Hexagonal Pt4GeSi from first principles

The starting structure is that of Co2Ge (P6_3/mmc), with Co replaced by Pt and half of the Ge replaced by Si in one ordered arrangement.

How was it computed?
We optimised the atoms and lattice with plane-wave PBEsol in Quantum ESPRESSO, keeping the symmetry. For comparison we relaxed it with the machine-learned potential SevenNet-0 and PBE (VASP).

Computing times, on virtual CPUs of a shared server
Method | k-points | One run
PBEsol (Quantum ESPRESSO) | 10×10×6 | 97 s on 2 CPUs
PBE (VASP) | 10×10×6 | not given
r2SCAN (VASP) | 10×10×6 | not given
SevenNet-0 | n/a | under 1 s on 1 CPU
One run is the wall time to compute the 6-atom cell from scratch, at fixed geometry with those k-points, plus any analysis of its bands, orbitals and charges, which differs between methods.

A machine-learned potential finds that this structure, once disturbed, distorts and gains at least 101 meV per atom. The density of states is a broadened average over interpolated bands, and can be 20% or more from the value at the Fermi level itself.

What does the calculation predict?
Method | Formation energy (eV/atom) | Volume per atom (Å³) | Density of states at E_F (states/eV per atom)
PBEsol | −0.358 | 14.88 | 0.45
SevenNet-0 | −0.371 | 15.30 | n/a
PBE | −0.321 | 15.60 | 0.45

It has no band gap in PBEsol, and the states at the Fermi level are mainly Pt d.

What is known of its stability?
At 0 K, SevenNet-0 finds it unstable against strain.

Where are the atoms?
The crystal is hexagonal (P-6m2). Its primitive cell in extended XYZ format, in Å:
6
Lattice="4.1316 0 0 -2.0658 3.5781 0 0 0 6.0402" pbc="T T T"
Si 0 2.385 3.02
Ge 0 0 0
Pt 0 2.385 0
Pt 2.066 1.193 1.541
Pt 2.066 1.193 4.499
Pt 0 0 3.02